Cu7Au2Zn3 (P321)

Cu7Au2Zn3 was built from Cu3Zn (P-6m2) by replacing 22.2% of the Cu by Au in an ordered pattern.

How was it computed?
Quantum ESPRESSO relaxed the cell in PBE, with GBRV 1.5 ultrasoft PBE pseudopotentials, cutoffs of 45 Ry for the orbitals and 360 Ry for the density, and Gaussian smearing of 0.1 eV. A copy was also relaxed with the machine-learned potential PET-OMAD-S.

Computing times, on virtual CPUs of a shared server
Method | k-points | One run
PBE (Quantum ESPRESSO) | 8×8×4 | 5.3 min on 8 CPUs
PET-OMAD-S | n/a | under 1 s on 1 CPU
One run is the wall time to compute the 12-atom cell from scratch, at fixed geometry with those k-points, plus any analysis of its bands, orbitals and charges, which differs between methods.

The density of states is a broadened average over interpolated bands, and can be 20% or more from the value at the Fermi level itself.

Where are the atoms?
The crystal is trigonal (P321). Its primitive cell in extended XYZ format, in Å:
12
Lattice="4.0411 2.3331 0 4.0411 -2.3331 0 0 0 -8.628" pbc="T T T"
Cu 5.358 -1.538 -4.314
Cu 4.041 0.743 -4.314
Cu 2.724 -1.538 -4.314
Cu 4.041 -0.778 -6.425
Cu 1.347 -0.778 -6.412
Cu 4.041 -0.778 -2.203
Cu 2.694 1.555 -2.216
Au 2.694 1.555 -6.453
Au 1.347 -0.778 -2.175
Zn 5.355 -1.536 0
Zn 4.041 0.74 0
Zn 2.727 -1.536 0

What is known of its stability?
At 0 K, PET-OMAD-S finds no imaginary vibration in a supercell of 48 atoms. Its PBE energy of mixing from Cu3Zn and Au3Zn in the P-6m2 structure is −14 meV/atom.

What does the calculation predict?
Method | Formation energy (eV/atom) | Volume per atom (Å³) | Bulk modulus (GPa) | Density of states within 0.4 eV of E_F (states/eV per atom)
PBE | −0.050 | 13.56 | n/a | 0.29
PET-OMAD-S | −0.058 | 12.92 | 137 | n/a

It has no band gap in PBE.